Relaxed structures: HfZrSe2Te2

Biaxial strain was applied to HfZrSe2Te2 in the (0001) plane. Positive strain is tensile. The atoms and the rest of the lattice relaxed, so that the only stress is the imposed one.

HfZrSe2Te2 (P-3m1), relaxed in r2SCAN+D3(BJ) (VASP):
{"group": "P-3m1", "cell": {"a": 3.872, "c": 25.966}, "sites": [["Hf", "2c", 0, 0, 0.3846], ["Se", "2d", "1/3", "2/3", 0.0585], ["Se", "2d", "1/3", "2/3", 0.5596], ["Te", "2d", "1/3", "2/3", 0.3145], ["Te", "2d", "1/3", "2/3", 0.8129], ["Zr", "2c", 0, 0, 0.1154]]}

HfZrSe2Te2 (P-3m1), relaxed in rev-vdW-DF2 (VASP):
{"group": "P-3m1", "cell": {"a": 3.838, "c": 25.919}, "sites": [["Hf", "2c", 0, 0, 0.3844], ["Se", "2d", "1/3", "2/3", 0.0572], ["Se", "2d", "1/3", "2/3", 0.5582], ["Te", "2d", "1/3", "2/3", 0.3126], ["Te", "2d", "1/3", "2/3", 0.8113], ["Zr", "2c", 0, 0, 0.1155]]}

HfZrSe2Te2 (P-3m1), -1% biaxial strain in the (0001) plane, relaxed in r2SCAN+D3(BJ) (VASP):
{"group": "P-3m1", "cell": {"a": 3.833, "c": 26.117}, "sites": [["Hf", "2c", 0, 0, 0.3847], ["Se", "2d", "1/3", "2/3", 0.058], ["Se", "2d", "1/3", "2/3", 0.5591], ["Te", "2d", "1/3", "2/3", 0.3144], ["Te", "2d", "1/3", "2/3", 0.8127], ["Zr", "2c", 0, 0, 0.1153]]}

HfZrSe2Te2 (P-3m1), -1% biaxial strain in the (0001) plane, relaxed in rev-vdW-DF2 (VASP):
{"group": "P-3m1", "cell": {"a": 3.8, "c": 26.056}, "sites": [["Hf", "2c", 0, 0, 0.3844], ["Se", "2d", "1/3", "2/3", 0.0566], ["Se", "2d", "1/3", "2/3", 0.5577], ["Te", "2d", "1/3", "2/3", 0.3124], ["Te", "2d", "1/3", "2/3", 0.8112], ["Zr", "2c", 0, 0, 0.1154]]}

HfZrSe2Te2 (P-3m1), -0.5% biaxial strain in the (0001) plane, relaxed in r2SCAN+D3(BJ) (VASP):
{"group": "P-3m1", "cell": {"a": 3.852, "c": 26.041}, "sites": [["Hf", "2c", 0, 0, 0.3846], ["Se", "2d", "1/3", "2/3", 0.0582], ["Se", "2d", "1/3", "2/3", 0.5593], ["Te", "2d", "1/3", "2/3", 0.3145], ["Te", "2d", "1/3", "2/3", 0.8128], ["Zr", "2c", 0, 0, 0.1153]]}

HfZrSe2Te2 (P-3m1), -0.5% biaxial strain in the (0001) plane, relaxed in rev-vdW-DF2 (VASP):
{"group": "P-3m1", "cell": {"a": 3.819, "c": 25.99}, "sites": [["Hf", "2c", 0, 0, 0.3844], ["Se", "2d", "1/3", "2/3", 0.0569], ["Se", "2d", "1/3", "2/3", 0.5579], ["Te", "2d", "1/3", "2/3", 0.3125], ["Te", "2d", "1/3", "2/3", 0.8113], ["Zr", "2c", 0, 0, 0.1155]]}

HfZrSe2Te2 (P-3m1), +0.5% biaxial strain in the (0001) plane, relaxed in r2SCAN+D3(BJ) (VASP):
{"group": "P-3m1", "cell": {"a": 3.891, "c": 25.895}, "sites": [["Hf", "2c", 0, 0, 0.3846], ["Se", "2d", "1/3", "2/3", 0.0587], ["Se", "2d", "1/3", "2/3", 0.5598], ["Te", "2d", "1/3", "2/3", 0.3146], ["Te", "2d", "1/3", "2/3", 0.8131], ["Zr", "2c", 0, 0, 0.1154]]}

HfZrSe2Te2 (P-3m1), +0.5% biaxial strain in the (0001) plane, relaxed in rev-vdW-DF2 (VASP):
{"group": "P-3m1", "cell": {"a": 3.858, "c": 25.848}, "sites": [["Hf", "2c", 0, 0, 0.3844], ["Se", "2d", "1/3", "2/3", 0.0575], ["Se", "2d", "1/3", "2/3", 0.5584], ["Te", "2d", "1/3", "2/3", 0.3127], ["Te", "2d", "1/3", "2/3", 0.8114], ["Zr", "2c", 0, 0, 0.1156]]}

HfZrSe2Te2 (P-3m1), +1% biaxial strain in the (0001) plane, relaxed in r2SCAN+D3(BJ) (VASP):
{"group": "P-3m1", "cell": {"a": 3.911, "c": 25.824}, "sites": [["Hf", "2c", 0, 0, 0.3846], ["Se", "2d", "1/3", "2/3", 0.0589], ["Se", "2d", "1/3", "2/3", 0.56], ["Te", "2d", "1/3", "2/3", 0.3147], ["Te", "2d", "1/3", "2/3", 0.8132], ["Zr", "2c", 0, 0, 0.1154]]}

HfZrSe2Te2 (P-3m1), +1% biaxial strain in the (0001) plane, relaxed in rev-vdW-DF2 (VASP):
{"group": "P-3m1", "cell": {"a": 3.877, "c": 25.765}, "sites": [["Hf", "2c", 0, 0, 0.3843], ["Se", "2d", "1/3", "2/3", 0.0577], ["Se", "2d", "1/3", "2/3", 0.5586], ["Te", "2d", "1/3", "2/3", 0.3128], ["Te", "2d", "1/3", "2/3", 0.8114], ["Zr", "2c", 0, 0, 0.1156]]}

HfZrSe2Te2 (P-3m1), +1% biaxial strain in the (0001) plane, other dimensions held, relaxed in r2SCAN+D3(BJ) (VASP):
{"group": "P-3m1", "cell": {"a": 3.911, "c": 25.966}, "sites": [["Hf", "2c", 0, 0, 0.3845], ["Se", "2d", "1/3", "2/3", 0.0592], ["Se", "2d", "1/3", "2/3", 0.5603], ["Te", "2d", "1/3", "2/3", 0.315], ["Te", "2d", "1/3", "2/3", 0.8136], ["Zr", "2c", 0, 0, 0.1154]]}

HfZrSe2Te2 (P-3m1), +1% biaxial strain in the (0001) plane, other dimensions held, relaxed in rev-vdW-DF2 (VASP):
{"group": "P-3m1", "cell": {"a": 3.877, "c": 25.922}, "sites": [["Hf", "2c", 0, 0, 0.3843], ["Se", "2d", "1/3", "2/3", 0.058], ["Se", "2d", "1/3", "2/3", 0.5589], ["Te", "2d", "1/3", "2/3", 0.3132], ["Te", "2d", "1/3", "2/3", 0.8118], ["Zr", "2c", 0, 0, 0.1156]]}
